Relaxed structures from a DFT study of La on Al's site in Al2O3 (R-3c); neutral, La relaxed off the site

They can include metastable forms, forms that only their symmetry keeps from distorting, and reference structures, such as a clean host or a free molecule. Many lattices were held, and may come from another functional.

A supercell with the defect (31 Al, 1 La and 48 O atoms), relaxed in r2SCAN:
80
Lattice="-4.7539 -8.2341 0 -9.5079 0 0 -4.7539 -2.7447 -8.6536" pbc="T T T"
Al -14.265 -8.234 -8.41
Al -9.514 -8.12 -8.444
Al -11.786 -4.171 -8.445
Al -7.23 -4.176 -8.444
O -8.381 -9.201 -7.582
O -11.146 -8.385 -7.555
O -8.749 -6.683 -7.589
O -10.926 -5.551 -7.589
O -6.182 -5.458 -7.555
O -13.287 -4.613 -7.582
O -8.855 -4.231 -7.589
O -6.86 -2.654 -7.583
O -11.202 -2.621 -7.555
O -13.447 -9.562 -7.541
O -15.823 -8.277 -7.541
O -13.525 -6.862 -7.54
La -4.756 -2.746 -7.277
Al -11.878 -6.883 -6.722
Al -7.119 -6.843 -6.722
Al -9.534 -2.741 -6.722
Al -11.968 -9.596 -6.199
Al -16.592 -9.542 -6.199
Al -14.233 -5.565 -6.199
Al -9.51 -5.489 -6.25
O -14.979 -9.712 -5.367
O -12.628 -8.116 -5.367
O -7.849 -8.09 -5.368
O -15.186 -6.877 -5.366
O -10.424 -6.868 -5.407
O -12.592 -5.63 -5.368
O -7.859 -5.593 -5.408
O -10.248 -4.009 -5.408
O -8.089 -2.751 -5.368
O -10.335 -9.678 -5.334
O -5.472 -4.111 -5.335
O -12.724 -2.683 -5.334
Al -9.523 -8.238 -4.568
Al -11.884 -4.105 -4.568
Al -7.124 -4.126 -4.568
Al -14.264 -8.234 -4.538
Al -4.756 -2.745 -4.178
Al -11.884 -6.853 -4.07
Al -7.142 -6.863 -4.07
Al -9.504 -2.751 -4.07
O -3.818 -4.093 -3.259
O -6.393 -2.882 -3.259
O -4.057 -1.256 -3.259
O -11 -8.215 -3.196
O -6.208 -8.235 -3.21
O -13.538 -6.975 -3.21
O -8.799 -6.967 -3.248
O -11.146 -5.363 -3.249
O -6.404 -5.415 -3.196
O -8.585 -4.135 -3.249
O -11.126 -2.833 -3.195
O -8.783 -1.255 -3.211
Al -9.51 -5.489 -2.408
Al -4.723 -5.463 -2.428
Al -7.127 -1.414 -2.428
Al -2.419 -1.357 -2.428
Al -9.536 -8.228 -1.951
Al -11.869 -4.097 -1.95
Al -7.125 -4.142 -1.951
Al -14.264 -8.234 -1.921
O -7.899 -8.357 -1.14
O -10.24 -6.745 -1.087
O -12.797 -5.451 -1.14
O -8.059 -5.494 -1.087
O -10.231 -4.232 -1.087
O -5.477 -4.229 -1.094
O -7.834 -2.662 -1.141
O -3.112 -2.628 -1.094
O -5.68 -1.379 -1.094
O -12.661 -8.33 -0.966
O -5.476 -6.801 -0.965
O -10.392 -1.341 -0.965
Al -7.226 -6.872 -0.236
Al -11.85 -6.776 -0.236
Al -9.453 -2.821 -0.236
Al -4.756 -2.745 -0.245

A supercell with the defect (63 Al, 1 La and 96 O atoms), relaxed in r2SCAN:
160
Lattice="9.5079 -5.4894 -4.3268 0 10.9788 -4.3268 9.5079 5.4894 4.3268" pbc="T T T"
La 9.508 5.489 -7.284
Al 9.53 2.673 -6.202
Al 7.058 6.878 -6.202
Al 11.936 6.917 -6.202
O 8.782 -1.47 -5.414
O 8.572 1.348 -5.4
O 11.182 2.608 -5.385
O 6.175 5.48 -5.385
O 13.562 6.75 -5.4
O 15.898 8.34 -5.414
O 6.389 8.37 -5.4
O 11.166 8.38 -5.385
O 3.844 9.598 -5.414
O 8.787 4.129 -5.339
O 11.046 5.545 -5.339
O 8.69 6.794 -5.339
Al 9.524 0.032 -4.559
Al 7.137 4.103 -4.557
Al 11.894 4.129 -4.557
Al 4.774 8.204 -4.559
Al 9.493 8.236 -4.557
Al 14.226 8.232 -4.559
Al 9.508 5.489 -4.163
Al 9.505 -2.62 -4.119
Al 7.124 1.368 -4.078
Al 11.896 1.381 -4.086
Al 4.756 5.476 -4.086
Al 14.269 5.486 -4.078
Al 2.487 9.546 -4.119
Al 16.532 9.541 -4.119
Al 7.131 9.614 -4.078
Al 11.872 9.612 -4.086
O 10.652 -3.709 -3.263
O 10.241 -1.184 -3.253
O 12.812 0.009 -3.251
O 3.11 5.368 -3.251
O 3.362 8.191 -3.253
O 0.969 9.098 -3.263
O 14.92 9.461 -3.253
O 12.602 11.091 -3.251
O 16.902 11.08 -3.263
O 7.865 -2.878 -3.236
O 5.479 -1.243 -3.246
O 8.047 -0.001 -3.243
O 5.475 1.263 -3.246
O 10.234 1.291 -3.248
O 7.845 2.835 -3.217
O 12.619 2.862 -3.243
O 5.677 4.108 -3.243
O 10.439 4.131 -3.241
O 15.185 4.11 -3.246
O 7.866 5.363 -3.241
O 12.638 5.377 -3.217
O 17.352 5.367 -3.246
O 5.509 6.959 -3.248
O 10.219 6.975 -3.241
O 14.993 6.969 -3.243
O 12.78 8.218 -3.248
O 8.041 8.256 -3.217
O 17.576 8.251 -3.236
O 5.483 9.5 -3.243
O 10.227 9.498 -3.243
O 3.082 11.096 -3.236
O 7.864 11.095 -3.246
O 5.692 12.344 -3.246
Al 7.133 -1.37 -2.398
Al 11.894 -1.363 -2.411
Al 4.756 2.749 -2.409
Al 14.257 2.745 -2.409
Al 9.51 2.766 -2.41
Al 2.38 6.849 -2.411
Al 7.148 6.849 -2.41
Al 11.865 6.853 -2.41
Al 16.635 6.862 -2.398
Al 4.755 10.976 -2.398
Al 9.51 10.975 -2.409
Al 14.249 10.982 -2.411
Al 4.761 0.002 -1.929
Al 9.508 0.019 -1.92
Al 14.24 0.007 -1.946
Al 2.394 4.133 -1.946
Al 7.138 4.117 -1.927
Al 11.881 4.123 -1.927
Al 16.633 4.122 -1.929
Al 4.77 8.224 -1.92
Al 9.504 8.228 -1.927
Al 14.245 8.225 -1.92
Al 7.129 12.344 -1.929
Al 11.89 12.328 -1.946
O 8.586 -1.362 -1.082
O 13.338 -1.358 -1.076
O 6.403 -0.106 -1.081
O 11.155 -0.096 -1.088
O 15.876 -0.117 -1.136
O 4.047 1.488 -1.087
O 8.78 1.491 -1.074
O 13.522 1.495 -1.1
O 6.225 2.745 -1.074
O 1.468 2.778 -1.136
O 10.959 2.756 -1.08
O 15.703 2.761 -1.087
O 4.041 4.01 -1.1
O 8.78 4.009 -1.069
O 13.526 4.019 -1.074
O 1.662 5.596 -1.076
O 6.415 5.599 -1.08
O 11.154 5.599 -1.069
O 15.906 5.598 -1.081
O 3.847 6.855 -1.088
O 8.589 6.86 -1.069
O 13.334 6.859 -1.074
O 6.409 8.118 -1.074
O 11.149 8.113 -1.08
O 15.902 8.116 -1.082
O 4.035 9.714 -1.082
O 8.772 9.705 -1.074
O 13.521 9.709 -1.088
O 6.215 10.976 -1.081
O 10.96 10.963 -1.1
O 8.773 12.219 -1.087
O 13.523 12.231 -1.076
O 11.179 13.808 -1.137
O 1.61 -0.095 -0.98
O 18.293 1.442 -0.98
O 8.62 15.122 -0.98
Al 11.878 1.378 -0.254
Al 4.762 5.493 -0.254
Al 11.883 9.598 -0.254
Al 7.14 1.367 -0.242
Al 16.529 1.38 -0.239
Al 2.438 1.464 -0.239
Al 9.508 5.489 -0.247
Al 14.262 5.5 -0.242
Al 7.121 9.601 -0.242
Al 9.556 13.625 -0.239
Al 9.508 2.744 0.24
Al 4.813 2.764 0.235
Al 14.215 2.787 0.235
Al 7.131 6.862 0.24
Al 11.885 6.862 0.24
Al 9.495 10.917 0.235
O 10.419 1.367 1.071
O 15.066 1.462 1.106
O 7.868 2.65 1.106
O 12.586 2.641 1.058
O 3.241 2.69 1.106
O 5.502 4.248 1.058
O 10.228 4.233 1.102
O 8.06 5.494 1.102
O 12.787 5.489 1.106
O 10.236 6.741 1.102
O 5.482 6.761 1.071
O 7.868 8.33 1.106
O 12.622 8.34 1.071
O 10.435 9.579 1.058
O 10.216 12.316 1.106
Al 7.116 4.135 1.913
Al 11.877 4.096 1.913
Al 9.53 8.238 1.913
Al 9.508 5.489 2.388

A supercell with the defect (31 Al, 1 La and 48 O atoms), relaxed in HSE06:
80
Lattice="-4.7509 -8.2288 0 -9.5018 0 0 -4.7509 -2.7429 -8.6486" pbc="T T T"
Al -14.253 -8.229 -8.408
Al -9.506 -8.114 -8.444
Al -11.776 -4.168 -8.444
Al -7.223 -4.175 -8.444
O -8.375 -9.196 -7.583
O -11.137 -8.379 -7.555
O -8.741 -6.678 -7.59
O -10.917 -5.548 -7.59
O -6.177 -5.455 -7.555
O -13.277 -4.608 -7.582
O -8.848 -4.228 -7.589
O -6.853 -2.652 -7.583
O -11.192 -2.62 -7.555
O -13.436 -9.556 -7.54
O -15.812 -8.273 -7.541
O -13.514 -6.857 -7.54
La -4.751 -2.744 -7.277
Al -11.869 -6.878 -6.724
Al -7.112 -6.839 -6.724
Al -9.525 -2.74 -6.724
Al -9.502 -5.486 -6.25
Al -11.959 -9.589 -6.199
Al -16.578 -9.535 -6.199
Al -14.222 -5.563 -6.199
O -14.967 -9.706 -5.367
O -12.618 -8.11 -5.368
O -7.842 -8.085 -5.369
O -15.175 -6.873 -5.367
O -10.416 -6.863 -5.409
O -12.582 -5.627 -5.369
O -7.852 -5.59 -5.409
O -10.239 -4.006 -5.41
O -8.082 -2.749 -5.369
O -10.324 -9.673 -5.339
O -5.467 -4.106 -5.339
O -12.716 -2.682 -5.339
Al -9.516 -8.233 -4.572
Al -11.875 -4.102 -4.573
Al -7.116 -4.124 -4.572
Al -14.253 -8.229 -4.54
Al -4.751 -2.743 -4.182
Al -7.136 -6.859 -4.071
Al -11.875 -6.848 -4.071
Al -9.496 -2.749 -4.071
O -8.793 -6.962 -3.251
O -11.137 -5.359 -3.252
O -8.577 -4.133 -3.252
O -3.813 -4.09 -3.263
O -6.387 -2.88 -3.263
O -4.053 -1.255 -3.264
O -10.991 -8.21 -3.198
O -6.202 -8.229 -3.212
O -13.528 -6.971 -3.212
O -6.397 -5.412 -3.198
O -11.117 -2.83 -3.197
O -8.776 -1.254 -3.213
Al -9.502 -5.486 -2.412
Al -4.717 -5.458 -2.434
Al -7.12 -1.414 -2.434
Al -2.417 -1.355 -2.434
Al -9.529 -8.222 -1.954
Al -11.859 -4.094 -1.954
Al -7.119 -4.141 -1.954
Al -14.253 -8.229 -1.922
O -7.893 -8.352 -1.145
O -10.233 -6.74 -1.091
O -8.052 -5.492 -1.091
O -12.787 -5.447 -1.145
O -10.222 -4.228 -1.091
O -5.47 -4.227 -1.099
O -7.826 -2.661 -1.146
O -3.107 -2.625 -1.099
O -5.675 -1.378 -1.099
O -12.652 -8.325 -0.967
O -5.47 -6.798 -0.966
O -10.383 -1.339 -0.965
Al -4.751 -2.743 -0.251
Al -7.219 -6.869 -0.241
Al -11.842 -6.771 -0.241
Al -9.444 -2.818 -0.241

A supercell with the defect (31 Al, 1 La and 48 O atoms), relaxed in PBEsol:
80
Lattice="-4.7727 -8.2666 0 -9.5455 0 0 -4.7727 -2.7555 -8.6721" pbc="T T T"
Al -9.551 -8.154 -8.463
Al -11.832 -4.184 -8.464
Al -7.253 -4.194 -8.463
Al -14.319 -8.267 -8.432
O -13.493 -9.599 -7.562
O -8.415 -9.239 -7.595
O -11.19 -8.419 -7.577
O -15.886 -8.315 -7.562
O -13.58 -6.885 -7.561
O -8.782 -6.708 -7.611
O -10.966 -5.573 -7.611
O -6.203 -5.481 -7.577
O -13.338 -4.628 -7.595
O -8.889 -4.248 -7.61
O -6.882 -2.665 -7.596
O -11.244 -2.629 -7.577
La -4.773 -2.757 -7.3
Al -11.925 -6.909 -6.745
Al -7.145 -6.873 -6.745
Al -9.567 -2.751 -6.745
Al -9.546 -5.511 -6.266
Al -16.657 -9.582 -6.214
Al -12.011 -9.634 -6.214
Al -14.289 -5.585 -6.214
O -15.035 -9.754 -5.383
O -10.369 -9.721 -5.357
O -12.674 -8.146 -5.383
O -7.877 -8.121 -5.384
O -15.247 -6.904 -5.383
O -10.465 -6.895 -5.424
O -12.64 -5.655 -5.383
O -7.887 -5.617 -5.425
O -5.491 -4.12 -5.358
O -10.286 -4.023 -5.426
O -8.121 -2.761 -5.383
O -12.779 -2.696 -5.358
Al -14.318 -8.267 -4.556
Al -9.559 -8.272 -4.588
Al -11.93 -4.121 -4.588
Al -7.149 -4.142 -4.587
Al -4.773 -2.755 -4.194
Al -11.929 -6.88 -4.08
Al -7.169 -6.89 -4.081
Al -9.54 -2.762 -4.081
O -8.833 -6.996 -3.26
O -11.189 -5.382 -3.261
O -8.615 -4.151 -3.261
O -3.83 -4.109 -3.273
O -6.416 -2.894 -3.272
O -4.072 -1.26 -3.273
O -6.229 -8.266 -3.221
O -11.039 -8.248 -3.208
O -13.59 -7.005 -3.221
O -6.428 -5.434 -3.208
O -11.169 -2.845 -3.207
O -8.818 -1.258 -3.222
Al -9.546 -5.511 -2.421
Al -4.74 -5.484 -2.442
Al -7.153 -1.419 -2.442
Al -2.426 -1.362 -2.442
Al -9.57 -8.26 -1.957
Al -7.152 -4.158 -1.957
Al -11.915 -4.114 -1.957
Al -14.318 -8.267 -1.925
O -7.925 -8.393 -1.145
O -10.278 -6.77 -1.095
O -12.85 -5.474 -1.145
O -8.091 -5.516 -1.094
O -10.269 -4.25 -1.095
O -5.496 -4.248 -1.103
O -7.863 -2.669 -1.146
O -3.121 -2.638 -1.103
O -5.702 -1.384 -1.103
O -12.71 -8.365 -0.968
O -5.494 -6.828 -0.968
O -10.432 -1.345 -0.967
Al -4.773 -2.756 -0.255
Al -7.251 -6.9 -0.242
Al -11.897 -6.804 -0.242
Al -9.489 -2.83 -0.241
